Computed properties of MgHf3N (Cmcm)

The starting structure is a calculated one from the Alexandria database (agm002164645).

Structure relaxed by r2SCAN in our DFT code. Also run on that structure: the hybrid HSE06 (our DFT code). Relaxed separately: PBEsol (our DFT code) and the machine-learned potential PET-OMAD-S.

Computing times, on virtual CPUs of a shared AMD EPYC server
Method | k-points | One run
r2SCAN (our DFT code) | 10×10×4 | 74 s on 2 CPUs
r2SCAN (VASP) | 10×10×4 | not given
PBEsol (our DFT code) | 10×10×4 | 2 min on 1 CPU
HSE06 (our DFT code) | 10×10×4 | 54 s on 16 CPUs
HSE12s (our DFT code) | 10×10×4 | 2.5 min on 16 CPUs
PET-OMAD-S | n/a | under 1 s on 1 CPU
One run is the wall time to compute the 10-atom cell from scratch, at fixed geometry with those k-points, plus any analysis of its bands, orbitals and charges, which differs between methods.

HSE06 tends to make a metal's bands too wide and its moments too large, so a GGA is often nearer to measurement. The density of states is a broadened average over interpolated bands, and can be 20% or more from the value at the Fermi level itself.

data_MgHf3N
_symmetry_space_group_name_H-M 'Cmcm'
_symmetry_Int_Tables_number 63
_cell_length_a 3.266
_cell_length_b 11.83
_cell_length_c 9.186
_cell_angle_alpha 90
_cell_angle_beta 90
_cell_angle_gamma 90
loop_
_atom_site_label
_atom_site_fract_x
_atom_site_fract_y
_atom_site_fract_z
N1 0 0 0
Mg1 0 0.746 0.25
Hf1 0 0.0263 0.25
Hf2 0 0.3769 0.0299

At 0 K, PBEsol finds no imaginary vibration at the zone centre.

Property | Method and value
Formation energy (eV/atom) | r2SCAN gives −0.742, PBEsol gives −0.732, PET-OMAD-S gives −0.768
Volume per atom (Å³) | r2SCAN gives 17.75, PBEsol gives 17.43, PET-OMAD-S gives 17.45
Bulk modulus (GPa) | PBEsol gives 121, PET-OMAD-S gives 112
Density of states at E_F (states/eV per atom) | r2SCAN gives 0.55, HSE06 gives 0.43, PBEsol gives 0.55
Shear modulus (GPa) | PBEsol gives 74, PET-OMAD-S gives 63
Debye temperature from elasticity (K) | PBEsol gives 332, PET-OMAD-S gives 306
Highest phonon at Γ (cm⁻¹) | PBEsol gives 579, PET-OMAD-S gives 565

It has no band gap in r2SCAN, and the states at the Fermi level are mainly Hf d. It has none in HSE06 or HSE12s either.